Relaxed structures: Sc2PbZrO6

In Sc2PbZrO6, one O atom in 24 (site 1 of 4) was replaced by F or S. All runs used one cell of 40 atoms, in which the atoms and the lattice relaxed.

F substituting for O (site 1 of 4) in Sc2PbZrO6 (Pmn21), 1 in 24, spin-polarized, relaxed in HSE06:
40
Lattice="-0.0121 -5.8117 5.4812 -0.0129 5.8247 5.4947 -7.8579 0.0069 5.5061" pbc="T T T"
Sc -1.944 -1.365 2.808
Zr -0.174 2.038 2.885
O -1.397 0.501 3.645
O -1.508 3.028 4.223
O -1.425 -2.808 4.253
O -3.921 1.873 5.075
Pb -0.024 -1.347 5.497
Sc -5.9 1.381 5.514
Sc -1.939 1.407 5.521
Pb -0.013 4.488 5.507
Zr -3.871 -1.89 5.772
O -5.416 -0.486 6.318
O -2.379 -0.465 6.288
O -5.354 -3.035 6.936
O -2.405 -3.062 7.015
O -2.484 2.834 7.037
O -5.379 2.889 6.964
O -0.07 -1.794 7.742
O -7.838 -1.851 7.762
Sc -5.759 -1.482 8.191
Sc -2.142 -1.326 8.243
Pb -3.911 1.421 8.216
Pb -3.913 -4.549 8.294
Zr -0.031 1.9 8.457
F -6.465 0.371 9.102
O -1.493 0.515 9.112
O -3.951 4.507 9.172
O -3.994 -1.3 9.346
O -6.516 2.832 9.614
O -6.433 -2.88 9.666
O -3.943 1.892 10.472
Sc -1.986 1.376 10.997
Sc -5.908 1.415 11.071
Zr -3.941 -1.856 11.271
O -7.861 -4.439 11.929
O -5.344 -0.398 11.935
O -2.504 -0.448 11.921
O -7.85 1.412 11.952
Sc -5.915 -1.363 13.778
O -6.502 0.455 14.633

F substituting for O (site 1 of 4) in Sc2PbZrO6 (Pmn21), 1 in 24, spin-polarized, relaxed in PBEsol:
40
Lattice="-0.0175 -5.7918 5.4558 -0.0094 5.8145 5.4797 -7.8173 0.0058 5.4872" pbc="T T T"
Sc -1.939 -1.359 2.796
Zr -0.169 2.032 2.872
O -1.392 0.499 3.636
O -1.433 -2.794 4.243
O -1.507 3.029 4.219
O -3.9 1.866 5.061
Pb -0.014 -1.314 5.465
Sc -5.869 1.374 5.501
Sc -1.925 1.404 5.508
Pb -0.01 4.498 5.47
Zr -3.846 -1.894 5.732
O -5.365 -0.488 6.295
O -2.385 -0.463 6.275
O -5.33 -3.024 6.911
O -5.364 2.88 6.941
O -2.385 -3.053 6.998
O -2.455 2.828 7.015
O -7.801 -1.833 7.74
O -0.071 -1.768 7.717
Pb -3.901 -4.548 8.25
Sc -5.74 -1.47 8.163
Sc -2.124 -1.315 8.221
Pb -3.893 1.394 8.18
Zr -0.037 1.913 8.428
F -6.445 0.393 9.056
O -1.484 0.518 9.085
O -3.929 4.483 9.158
O -3.977 -1.273 9.29
O -6.395 -2.86 9.635
O -6.472 2.84 9.589
O -3.923 1.883 10.445
Sc -5.883 1.418 11.032
Sc -1.97 1.374 10.965
Zr -3.923 -1.855 11.217
O -7.822 -4.438 11.877
O -5.324 -0.394 11.885
O -2.498 -0.437 11.877
O -7.81 1.409 11.908
Sc -5.886 -1.353 13.727
O -6.469 0.463 14.582

F substituting for O (site 1 of 4) in Sc2PbZrO6 (Pmn21), 1 in 24, spin-polarized, relaxed in r2SCAN:
40
Lattice="-0.0137 -5.8231 5.4855 -0.0108 5.838 5.5011 -7.8626 0.0053 5.511" pbc="T T T"
Sc -1.947 -1.366 2.813
Zr -0.17 2.041 2.884
O -1.397 0.501 3.648
O -1.514 3.04 4.236
O -1.434 -2.808 4.267
O -3.922 1.872 5.08
Pb -0.017 -1.334 5.495
Sc -5.903 1.381 5.521
Sc -1.938 1.409 5.529
Pb -0.013 4.508 5.506
Zr -3.87 -1.899 5.768
O -5.411 -0.489 6.317
O -2.388 -0.468 6.292
O -5.364 -3.045 6.947
O -2.398 -3.076 7.03
O -5.39 2.889 6.976
O -2.475 2.834 7.052
O -0.07 -1.789 7.748
O -7.844 -1.846 7.772
Sc -5.766 -1.48 8.2
Pb -3.916 1.41 8.221
Pb -3.92 -4.564 8.296
Sc -2.14 -1.327 8.254
Zr -0.032 1.911 8.463
F -6.473 0.382 9.103
O -1.492 0.517 9.121
O -3.953 4.51 9.188
O -3.997 -1.291 9.348
O -6.513 2.846 9.63
O -6.43 -2.879 9.68
O -3.944 1.888 10.486
Sc -1.982 1.375 11.01
Sc -5.914 1.417 11.079
Zr -3.943 -1.864 11.277
O -7.865 -4.459 11.934
O -5.35 -0.4 11.943
O -2.505 -0.448 11.931
O -7.855 1.412 11.959
Sc -5.919 -1.365 13.793
O -6.504 0.458 14.644

S substituting for O (site 1 of 4) in Sc2PbZrO6 (Pmn21), 1 in 24, relaxed in HSE06:
40
Lattice="0.0179 -5.8056 5.4211 -0.0425 5.955 5.579 -7.9457 0.1158 5.5177" pbc="T T T"
Sc -1.904 -1.378 2.698
Zr -0.285 2.159 2.872
O -1.564 0.597 3.632
O -1.455 -2.827 4.152
O -1.532 3.142 4.292
O -3.988 1.974 5.12
Zr -3.9 -1.781 5.647
Sc -5.957 1.477 5.607
Sc -2.001 1.529 5.587
O -0.03 -4.281 6.335
O -5.359 -0.455 6.299
O -2.524 -0.39 6.369
O -0.034 1.451 6.56
O -5.256 -2.941 6.918
O -2.39 -2.957 7.025
O -5.429 3.045 7.023
O -2.547 3.049 6.982
O -7.898 -1.864 7.718
O -0.047 -1.64 7.761
Sc -5.849 -1.553 8.178
Pb -3.846 -4.509 8.29
Sc -2.068 -1.191 8.27
Pb -4.006 1.534 8.328
Zr -0.056 1.945 8.553
S -6.533 0.583 9.047
O -3.978 -1.267 9.214
O -1.485 0.576 9.215
O -3.984 4.646 9.247
O -6.498 -2.81 9.688
O -6.628 3.217 9.798
O -3.987 2.11 10.547
Pb -7.926 -1.234 10.951
Pb -7.949 4.723 11.009
Sc -2.029 1.566 11.065
Zr -3.987 -1.702 11.242
Sc -5.993 1.649 11.205
O -5.412 -0.239 11.939
O -2.608 -0.242 11.939
Sc -5.974 -1.164 13.779
O -6.565 0.645 14.732

S substituting for O (site 1 of 4) in Sc2PbZrO6 (Pmn21), 1 in 24, relaxed in PBEsol:
40
Lattice="0.0147 -5.7925 5.3971 -0.0406 5.9421 5.5549 -7.9004 0.1127 5.4947" pbc="T T T"
Sc -1.897 -1.369 2.696
Zr -0.279 2.165 2.859
O -1.546 0.593 3.623
O -1.461 -2.817 4.142
O -1.54 3.145 4.279
O -3.967 1.961 5.109
Zr -3.867 -1.794 5.621
Sc -5.929 1.467 5.6
Sc -1.98 1.525 5.561
O -0.031 -4.282 6.301
O -5.327 -0.46 6.27
O -2.5 -0.388 6.335
O -0.033 1.447 6.525
O -5.229 -2.945 6.886
O -2.378 -2.948 6.992
O -5.411 3.031 7
O -2.52 3.033 6.962
O -7.855 -1.85 7.692
O -0.051 -1.612 7.731
Sc -5.81 -1.553 8.145
Sc -2.062 -1.182 8.235
Pb -3.847 -4.52 8.251
Pb -3.969 1.501 8.278
Zr -0.057 1.952 8.52
S -6.497 0.578 8.993
O -3.961 -1.26 9.168
O -1.476 0.572 9.185
O -3.956 4.635 9.195
O -6.455 -2.803 9.652
O -6.591 3.197 9.746
O -3.967 2.089 10.5
Pb -7.882 -1.195 10.899
Sc -2.018 1.558 11.025
Pb -7.908 4.741 10.963
Sc -5.969 1.64 11.148
Zr -3.966 -1.71 11.19
O -5.385 -0.242 11.881
O -2.593 -0.247 11.888
Sc -5.938 -1.166 13.723
O -6.521 0.644 14.671

S substituting for O (site 1 of 4) in Sc2PbZrO6 (Pmn21), 1 in 24, relaxed in r2SCAN:
40
Lattice="0.0159 -5.8214 5.4283 -0.041 5.9669 5.5818 -7.9508 0.1116 5.5231" pbc="T T T"
Sc -1.908 -1.379 2.707
Zr -0.286 2.165 2.869
O -1.565 0.595 3.637
O -1.467 -2.83 4.165
O -1.538 3.153 4.303
O -3.991 1.969 5.128
Zr -3.9 -1.796 5.647
Sc -5.963 1.475 5.619
Sc -1.998 1.528 5.589
O -0.03 -4.296 6.334
O -5.362 -0.463 6.3
O -2.52 -0.398 6.37
O -0.034 1.449 6.56
O -5.265 -2.959 6.93
O -2.387 -2.974 7.04
O -5.438 3.044 7.035
O -2.541 3.047 6.995
O -7.905 -1.869 7.729
O -0.048 -1.637 7.771
Sc -5.851 -1.56 8.189
Pb -3.863 -4.53 8.297
Sc -2.072 -1.196 8.279
Pb -3.997 1.524 8.328
Zr -0.056 1.951 8.56
S -6.537 0.582 9.044
O -3.982 -1.276 9.216
O -1.487 0.574 9.223
O -3.983 4.651 9.244
O -6.496 -2.816 9.705
O -6.622 3.227 9.814
O -3.99 2.099 10.555
Pb -7.936 -1.227 10.963
Pb -7.955 4.741 11.022
Sc -2.031 1.561 11.078
Sc -6.002 1.645 11.21
Zr -3.991 -1.717 11.25
O -2.609 -0.251 11.948
O -5.418 -0.246 11.946
Sc -5.977 -1.174 13.795
O -6.566 0.642 14.743
